Computed properties of Nb2Mo2CAs3 (P3m1)

This crystal was derived from Nb2Mo2CN3 (P3m1; itself made from MoN by substitution) by replacing N by As.

PBEsol: plane-wave DFT (GPAW), gave the structure
PET-MAD-S 1.6: machine-learned potential, relaxed for itself
rev-vdW-DF2: plane-wave DFT (VASP), relaxed for itself

Computing times, on virtual CPUs of a shared server
Method | k-points | One run
PBEsol (GPAW) | 14×14×3 | 3.4 min on 6 CPUs
rev-vdW-DF2 (VASP) | 14×14×3 | not given
SCAN (VASP) | 14×14×3 | not given
PET-MAD-S 1.6 | n/a | under 1 s on 1 CPU
One run is the wall time to compute the 8-atom cell from scratch, at fixed geometry with those k-points, plus any analysis of its bands, orbitals and charges, which differs between methods.

The density of states is a broadened average over interpolated bands, and can be 20% or more from the value at the Fermi level itself. The formation energy's elemental references include diamond-cubic C.

The crystal is trigonal (P3m1). Its primitive cell in extended XYZ format, in Å:
8
Lattice="1.589 -2.7523 0 -3.178 0 0 0 0 -13.5364" pbc="T T T"
C 0 0 -1.76
As 0 -1.835 -8.508
As 0 0 -4.812
As 0 -1.835 -11.968
Nb -1.589 -0.917 -6.671
Nb -1.589 -0.917 -0.344
Mo -1.589 -0.917 -10.244
Mo -1.589 -0.917 -3.071

Formation energy (eV/atom): PBEsol gives −0.345
Volume per atom (Å³): PBEsol gives 14.80, PET-MAD-S 1.6 gives 15.18, rev-vdW-DF2 gives 15.20
Bulk modulus (GPa): PET-MAD-S 1.6 gives 186
Density of states at E_F (states/eV per atom): PBEsol gives 0.42, rev-vdW-DF2 gives 0.44

It has no band gap in PBEsol, and the states at the Fermi level are mainly Nb d and Mo d. Local-orbital vdW-DF in the program SIESTA disagrees on the formation energy, giving −0.138 eV/atom.

At 0 K, PET-MAD-S 1.6 finds no imaginary vibration in a supercell of 32 atoms.